Relaxed structures: Rb2AuCuSe2

In Rb2AuCuSe2, every Cu atom was replaced by Li or Ag. Each began in the structure of Rb2AuCuSe2, and the atoms and the lattice relaxed within its symmetry.

Rb2AuCuSe2 (C2/m), relaxed in WC (GPAW):
{"group": "C2/m", "cell": {"a": 15.133, "b": 5.106, "c": 5.26, "beta": 90.78}, "sites": [["Au", "2c", 0, 0, 0.5], ["Cu", "2a", 0, 0, 0], ["Rb", "4i", 0.1431, 0.5, 0.7347], ["Se", "4i", 0.13, 0, 0.2229]]}

Rb2AuCuSe2 (C2/m), relaxed in BEEF-vdW (VASP):
{"group": "C2/m", "cell": {"a": 15.547, "b": 5.247, "c": 5.424, "beta": 90.99}, "sites": [["Au", "2c", 0, 0, 0.5], ["Cu", "2a", 0, 0, 0], ["Rb", "4i", 0.1446, 0.5, 0.7364], ["Se", "4i", 0.1283, 0, 0.2262]]}

Rb2AuCuSe2 (C2/m), relaxed in optB88-vdW (CP2K):
{"group": "C2/m", "cell": {"a": 15.303, "b": 5.08, "c": 5.313, "beta": 90.75}, "sites": [["Au", "2c", 0, 0, 0.5], ["Cu", "2a", 0, 0, 0], ["Rb", "4i", 0.143, 0.5, 0.7324], ["Se", "4i", 0.132, 0, 0.2234]]}

Rb2AuLiSe2 (C2/m), relaxed in PBEsol (our DFT code):
{"group": "C2/m", "cell": {"a": 15.71, "b": 5.026, "c": 5.157, "beta": 90.9}, "sites": [["Au", "2c", 0, 0, 0.5], ["Li", "2a", 0, 0, 0], ["Rb", "4i", 0.1536, 0.5, 0.2764], ["Se", "4i", 0.1298, 0, 0.7611]]}

Rb2AuLiSe2 (C2/m), relaxed in WC (GPAW):
{"group": "C2/m", "cell": {"a": 15.788, "b": 5.038, "c": 5.184, "beta": 90.9}, "sites": [["Au", "2c", 0, 0, 0.5], ["Li", "2a", 0, 0, 0], ["Rb", "4i", 0.1537, 0.5, 0.2772], ["Se", "4i", 0.1302, 0, 0.7602]]}

Rb2AuAgSe2 (C2/m), relaxed in PBEsol (our DFT code):
{"group": "C2/m", "cell": {"a": 15.361, "b": 5.014, "c": 5.501, "beta": 90.48}, "sites": [["Ag", "2a", 0, 0, 0], ["Au", "2c", 0, 0, 0.5], ["Rb", "4i", 0.1463, 0.5, 0.2622], ["Se", "4i", 0.1327, 0, 0.7477]]}

Rb2AuAgSe2 (C2/m), relaxed in WC (GPAW):
{"group": "C2/m", "cell": {"a": 15.4, "b": 5.034, "c": 5.526, "beta": 90.33}, "sites": [["Ag", "2a", 0, 0, 0], ["Au", "2c", 0, 0, 0.5], ["Rb", "4i", 0.1458, 0.5, 0.2634], ["Se", "4i", 0.1328, 0, 0.7488]]}

Rb2AuAgSe2 (C2/m), relaxed in BEEF-vdW (VASP):
{"group": "C2/m", "cell": {"a": 15.866, "b": 5.172, "c": 5.688, "beta": 90.71}, "sites": [["Ag", "2a", 0, 0, 0], ["Au", "2c", 0, 0, 0.5], ["Rb", "4i", 0.1474, 0.5, 0.2622], ["Se", "4i", 0.1315, 0, 0.7472]]}

Rb2AuAgSe2 (C2/m), relaxed in optB88-vdW (CP2K):
{"group": "C2/m", "cell": {"a": 15.628, "b": 4.963, "c": 5.578, "beta": 91.05}, "sites": [["Ag", "2a", 0, 0, 0], ["Au", "2c", 0, 0, 0.5], ["Rb", "4i", 0.1459, 0.5, 0.2615], ["Se", "4i", 0.135, 0, 0.7488]]}
